Relaxed structures: HfNi2GaAs

Films of HfNi2GaAs with (100) faces were cut to different thicknesses. Each has the bulk's composition, and bare surfaces. Indices refer to the conventional cell of the ordered crystal (I4mm). The in-plane lattice was held at the bulk's, and all atoms relaxed.

The (100) surface of HfNi2GaAs (I4mm), 3.8 Å film, relaxed in PBE (Quantum ESPRESSO):
10
Lattice="10.1853 0 0 0 3.8249 0 0 0 14.9098" pbc="T T F"
Ga 0.957 1.912 5.36
Ni 2.174 0 5.701
Ni 2.593 1.912 7.317
As 8.912 1.912 7.347
Hf 5.735 1.912 7.39
Hf 0.642 0 7.52
As 3.819 0 7.563
Ni 7.686 0 7.593
Ni 7.266 1.912 9.208
Ga 6.05 0 9.55

The (100) surface of HfNi2GaAs (I4mm), 5.7 Å film, relaxed in PBE (Quantum ESPRESSO):
15
Lattice="10.1853 0 0 0 3.8249 0 0 0 16.8196" pbc="T T F"
As 8.706 1.912 6.023
Ni 7.391 0 6.227
Ga 1.069 1.912 6.152
Hf 5.579 1.912 6.822
Ni 2.216 0 6.968
As 4.117 0 8.41
Ga 6.858 0 8.41
Hf 10.179 0 8.41
Ni 2.082 1.912 8.41
Ni 8.324 1.912 8.41
Ni 2.216 0 9.852
Hf 5.579 1.912 9.998
Ni 7.391 0 10.593
Ga 1.069 1.912 10.667
As 8.706 1.912 10.797

The (100) surface of HfNi2GaAs (I4mm), 7.6 Å film, relaxed in PBE (Quantum ESPRESSO):
20
Lattice="10.1853 0 0 0 3.8249 0 0 0 18.7295" pbc="T T F"
As 8.65 1.912 6.188
Ga 0.946 1.912 6.574
Ni 7.487 0 6.889
Hf 5.829 1.912 6.925
Ni 3.204 1.912 7.449
Ni 1.749 0 7.775
As 4.226 0 8.168
Hf 9.557 0 8.505
Ni 7.784 1.912 8.579
Ga 6.588 0 9.285
Ga 1.495 1.912 9.445
Ni 2.691 0 10.15
Hf 4.464 1.912 10.224
As 9.319 1.912 10.562
Ni 6.842 1.912 10.954
Ni 8.297 0 11.281
Hf 0.736 0 11.804
Ni 2.394 1.912 11.84
Ga 6.039 0 12.155
As 3.558 0 12.541
